Relaxed structures: Ba2LaRuO6

One point defect at a time was put into Ba2LaRuO6: La-on-Ba antisite; Co interstitial. The perfect cell has 30 atoms. Its lattice was held, and the atoms relaxed.

A neutral La-on-Ba antisite in Ba2LaRuO6 (R-3), 30-atom cell, spin-polarized, not the ground state, relaxed in r2SCAN:
30
Lattice="-6.0873 0 0 3.0436 -5.2717 0 0 0 14.6655" pbc="T T T"
La 0 0 0.079
Ba 0 -3.514 1.135
O -2.639 -3.332 1.382
O -4.61 -1.32 1.382
O -1.882 -0.619 1.382
Ru -3.044 -1.757 2.476
O -4.071 -3.073 3.635
O -1.391 -1.989 3.635
O -3.669 -0.21 3.635
La 0 0 3.905
La 0 -3.514 4.83
O 1.558 -4.766 6.059
O -1.863 -4.238 6.059
Ba -3.044 -1.757 6.074
O 0.305 -1.54 6.059
Ru 0 0 7.286
O -3.33 -3.685 8.391
O -1.231 -1.041 8.391
O -4.57 -0.546 8.391
Ba 0 -3.514 8.628
La -3.044 -1.757 9.757
Ba 0 0 11.037
O 0.249 -5.103 11.085
O -1.501 -2.936 11.085
O 1.252 -2.504 11.085
Ru 0 -3.514 12.232
O -1.259 -4.531 13.364
O 1.51 -4.097 13.364
O -0.251 -1.916 13.364
Ba -3.044 -1.757 13.465

A neutral La-on-Ba antisite in Ba2LaRuO6 (R-3), 30-atom cell, spin-polarized, not the ground state, relaxed in PBEsol:
30
Lattice="-6.0487 0 0 3.0243 -5.2383 0 0 0 14.5032" pbc="T T T"
La 0 0 0.075
Ba 0 -3.492 1.09
O -2.609 -3.301 1.356
O -4.579 -1.328 1.356
O -1.885 -0.609 1.356
Ru -3.024 -1.746 2.449
O -4.035 -3.048 3.603
O -1.392 -1.97 3.603
O -3.646 -0.22 3.603
La 0 0 3.904
La 0 -3.492 4.772
O 1.536 -4.754 5.976
O -1.861 -4.192 5.976
Ba -3.024 -1.746 6.014
O 0.324 -1.531 5.976
Ru 0 0 7.205
O -3.332 -3.661 8.304
O -1.213 -1.055 8.304
O -4.529 -0.523 8.304
Ba 0 -3.492 8.561
La -3.024 -1.746 9.647
Ba 0 0 10.905
O 0.275 -5.073 10.957
O -1.507 -2.94 10.957
O 1.232 -2.464 10.957
Ru 0 -3.492 12.096
O -1.24 -4.527 13.227
O 1.516 -4.048 13.227
O -0.276 -1.901 13.227
Ba -3.024 -1.746 13.307

A neutral Co interstitial in Ba2LaRuO6 (R-3), 30-atom cell, spin-polarized, not the ground state, relaxed in r2SCAN:
{"group": "P-1", "cell": {"a": 6.087, "b": 6.087, "c": 14.666, "alpha": 90.0, "beta": 90.0, "gamma": 120.0}, "sites": [["Ba", "2i", 0.0134, 0.9811, 0.2595], ["Ba", "2i", 0.2902, 0.7194, 0.8952], ["Ba", "2i", 0.3346, 0.6635, 0.4224], ["Co", "1e", 0.5, 0.5, 0], ["La", "1b", 0, 0, 0.5], ["La", "2i", 0.3396, 0.6606, 0.1738], ["O", "2i", 0.0115, 0.5084, 0.7362], ["O", "2i", 0.1499, 0.8895, 0.0954], ["O", "2i", 0.1587, 0.7746, 0.5767], ["O", "2i", 0.1784, 0.3641, 0.05], ["O", "2i", 0.2221, 0.3562, 0.5962], ["O", "2i", 0.3448, 0.1769, 0.9386], ["O", "2i", 0.3536, 0.1551, 0.4055], ["O", "2i", 0.4334, 0.9928, 0.734], ["O", "2i", 0.4974, 0.5709, 0.7566], ["Ru", "1a", 0, 0, 0], ["Ru", "2i", 0.3301, 0.673, 0.6643]]}

A neutral Co interstitial in Ba2LaRuO6 (R-3), 30-atom cell, spin-polarized, not the ground state, relaxed in PBEsol:
{"group": "P-1", "cell": {"a": 6.049, "b": 6.049, "c": 14.503, "alpha": 90.0, "beta": 90.0, "gamma": 120.0}, "sites": [["Ba", "2i", 0.0232, 0.5361, 0.7454], ["Ba", "2i", 0.2794, 0.0729, 0.1017], ["Ba", "2i", 0.335, 0.1686, 0.578], ["Co", "1e", 0.5, 0.5, 0], ["La", "1g", 0, 0.5, 0.5], ["La", "2i", 0.3428, 0.1812, 0.828], ["O", "2i", 0.0092, 0.9351, 0.2655], ["O", "2i", 0.0962, 0.7864, 0.9129], ["O", "2i", 0.1388, 0.28, 0.4086], ["O", "2i", 0.1985, 0.3811, 0.926], ["O", "2i", 0.238, 0.8792, 0.4213], ["O", "2i", 0.3572, 0.6877, 0.052], ["O", "2i", 0.3593, 0.6285, 0.5956], ["O", "2i", 0.4118, 0.4326, 0.2473], ["O", "2i", 0.495, 0.9734, 0.7399], ["Ru", "1c", 0, 0.5, 0], ["Ru", "2i", 0.3252, 0.1572, 0.3355]]}
